Relaxed structures: MgZnO2

In MgZnO2, every Zn atom was replaced by Cu or Cd. Each began in the structure of MgZnO2, and the atoms and the lattice relaxed within its symmetry.

MgCuO2 (P-6m2), unstable to distortion according to a learned potential, relaxed in r2SCAN (our DFT code):
{"group": "P-6m2", "cell": {"a": 3.486, "c": 4.107}, "sites": [["Cu", "1f", "2/3", "1/3", 0.5], ["Mg", "1a", 0, 0, 0], ["O", "1b", 0, 0, 0.5], ["O", "1e", "2/3", "1/3", 0]]}

MgCuO2 (P-6m2), unstable to distortion according to a learned potential, relaxed in r2SCAN+D4 (VASP):
{"group": "P-6m2", "cell": {"a": 3.476, "c": 4.098}, "sites": [["Cu", "1f", "2/3", "1/3", 0.5], ["Mg", "1a", 0, 0, 0], ["O", "1b", 0, 0, 0.5], ["O", "1e", "2/3", "1/3", 0]]}

MgCuO2 (P-6m2), unstable to distortion according to a learned potential, relaxed in AM05 (SIESTA):
{"group": "P-6m2", "cell": {"a": 3.491, "c": 4.161}, "sites": [["Cu", "1f", "2/3", "1/3", 0.5], ["Mg", "1a", 0, 0, 0], ["O", "1b", 0, 0, 0.5], ["O", "1e", "2/3", "1/3", 0]]}

MgCdO2 (P3m1), relaxed in r2SCAN (our DFT code):
{"group": "P3m1", "cell": {"a": 3.394, "c": 5.615}, "sites": [["Cd", "1c", "2/3", "1/3", 0.01], ["Mg", "1a", 0, 0, 0.5009], ["O", "1a", 0, 0, 0.8476], ["O", "1c", "2/3", "1/3", 0.4022]]}

MgCdO2 (P3m1), relaxed in PBEsol (our DFT code):
{"group": "P3m1", "cell": {"a": 3.395, "c": 5.592}, "sites": [["Cd", "1c", "2/3", "1/3", 0.01], ["Mg", "1a", 0, 0, 0.4995], ["O", "1a", 0, 0, 0.8492], ["O", "1c", "2/3", "1/3", 0.4019]]}

MgCdO2 (P3m1), relaxed in r2SCAN+D4 (VASP):
{"group": "P3m1", "cell": {"a": 3.383, "c": 5.627}, "sites": [["Cd", "1c", "2/3", "1/3", 0.0113], ["Mg", "1a", 0, 0, 0.5012], ["O", "1a", 0, 0, 0.8453], ["O", "1c", "2/3", "1/3", 0.4029]]}

MgCdO2 (P3m1), relaxed in AM05 (SIESTA):
{"group": "P3m1", "cell": {"a": 3.44, "c": 5.598}, "sites": [["Cd", "1c", "2/3", "1/3", 0.0073], ["Mg", "1a", 0, 0, 0.499], ["O", "1a", 0, 0, 0.8521], ["O", "1c", "2/3", "1/3", 0.4022]]}

MgCdO2 (P3m1), held on the lattice of MgZnO2, relaxed in r2SCAN (our DFT code):
{"group": "P3m1", "cell": {"a": 3.261, "c": 5.128}, "sites": [["Cd", "1c", "2/3", "1/3", 0.0083], ["Mg", "1a", 0, 0, 0.4888], ["O", "1a", 0, 0, 0.8478], ["O", "1c", "2/3", "1/3", 0.4159]]}

MgCdO2 (P3m1), held on the lattice of MgZnO2, relaxed in PBEsol (our DFT code):
{"group": "P3m1", "cell": {"a": 3.265, "c": 5.124}, "sites": [["Cd", "1c", "2/3", "1/3", 0.0084], ["Mg", "1a", 0, 0, 0.4875], ["O", "1a", 0, 0, 0.849], ["O", "1c", "2/3", "1/3", 0.4158]]}

MgCdO2 (P3m1), held on the lattice of MgZnO2, relaxed in r2SCAN+D4 (VASP):
{"group": "P3m1", "cell": {"a": 3.253, "c": 5.12}, "sites": [["Cd", "1c", "2/3", "1/3", 0.0093], ["Mg", "1a", 0, 0, 0.4881], ["O", "1a", 0, 0, 0.8458], ["O", "1c", "2/3", "1/3", 0.4175]]}

MgCdO2 (P3m1), held on the lattice of MgZnO2, relaxed in AM05 (SIESTA):
{"group": "P3m1", "cell": {"a": 3.298, "c": 5.111}, "sites": [["Cd", "1c", "2/3", "1/3", 0.0053], ["Mg", "1a", 0, 0, 0.4862], ["O", "1a", 0, 0, 0.8521], ["O", "1c", "2/3", "1/3", 0.417]]}
